Monoclinic Na4TiCrO6 from first principles

The starting structure is that of Li2TiO3 (C2/c), with the Ti on one of its sites replaced by Cr, and Li replaced by Na.

VASP relaxed the atoms and the lattice in PBE+U, with PBE PAW potentials (O, Na_pv, Ti_pv, Cr_pv), a 520 eV cutoff, Gaussian smearing of 0.05 eV, U = 3.7 eV on Cr d and 5×5×2 k-points along the computed cell's own vectors. r2SCAN was run once at that geometry, with no U, from the same starting spins. Its potential for Cr has the 3p shell in the core. The spins are collinear and spin–orbit coupling is left out, so no moment has an orbital part. An atom's moment is the part within a sphere round it, so the atoms' moments needn't add up to the cell's. In a test, such moments on V to Ni lay typically 0.2 to 0.4 μB from measured ordered moments. In a test, a search of spin orders like the one below ended with antiparallel spins for three in four known antiferromagnets, and with parallel ones for seven in eight ferromagnets.

Computing times, on virtual CPUs of a shared server
Method | k-points | Work | Runs | Total CPU time
PBE+U (VASP) | 5×5×2 | 1 cell of 24 atoms, relaxed | 4 | 81 min
r2SCAN (VASP) | 5×5×2 | 1 cell of 24 atoms, fixed geometry | 1 | 50 min
A total includes any relaxation, mostly from another method's geometry, and further runs for band edges, spin states, other properties or references, whose cells and meshes can differ.

The PBE+U formation energy is against the pure elements, each relaxed by the same method but with no U on Cr. It includes the fitted corrections of Wang et al. (2021) that the Materials Project uses: −0.687 eV for each O and −1.999 eV for each Cr. In a test on known compounds, such values lay typically 0.05 eV per atom from measured enthalpies, and over 0.18 in one case of ten. It doesn't show whether the crystal is stable against other compounds.

The crystal is monoclinic, C2/c (No. 15), with a = 5.326 Å, b = 9.301 Å, c = 11.037 Å, β = 100.1°. These and the sites are of the conventional cell, and the computed one has 24 atoms.

Element | Site | Position | Spin moment in PBE+U (μB) | Spin moment in r2SCAN (μB)
O | 8f | 0.1561, 0.1020, 0.1466 | −0.02 | −0.01
O | 8f | 0.3362, 0.2236, 0.3489 | −0.04 | −0.05
O | 8f | 0.0868, 0.4118, 0.1498 | −0.03 | −0.02
Na | 8f | 0.2346, 0.0810, 0.4999 | 0.00 | 0.00
Na | 4c | 1/4, 1/4, 0 | 0.00 | 0.00
Na | 4e | 0, 0.0851, 3/4 | 0.00 | 0.00
Ti | 4e | 0, 0.5801, 1/4 | 0.03 | 0.04
Cr | 4e | 0, 0.2519, 1/4 | 2.15 | 2.09

Property | Method and value
Net spin moment of the 24-atom cell | PBE+U gives 4.00 μB, r2SCAN gives 4.00 μB
Formation energy | PBE+U gives −2.366 eV/atom
Volume | PBE+U gives 11.22 Å³ per atom

In PBE+U the state given has parallel spins, and a gap at the computed k-points. Its spins started with sizes of 0.6 μB on Ti and 4 μB on Cr. The crystal was first relaxed from a start with parallel spins, and one other pattern of signs was then tried at that geometry. The first state is the one given. The other had antiparallel spins that cancel, and lay within 1 meV per atom of Cr of it, above or below. So small a difference leaves the true order open. The relaxation kept the symmetry of the atoms and their starting spins. Any distortions of under 0.02 Å were then averaged out.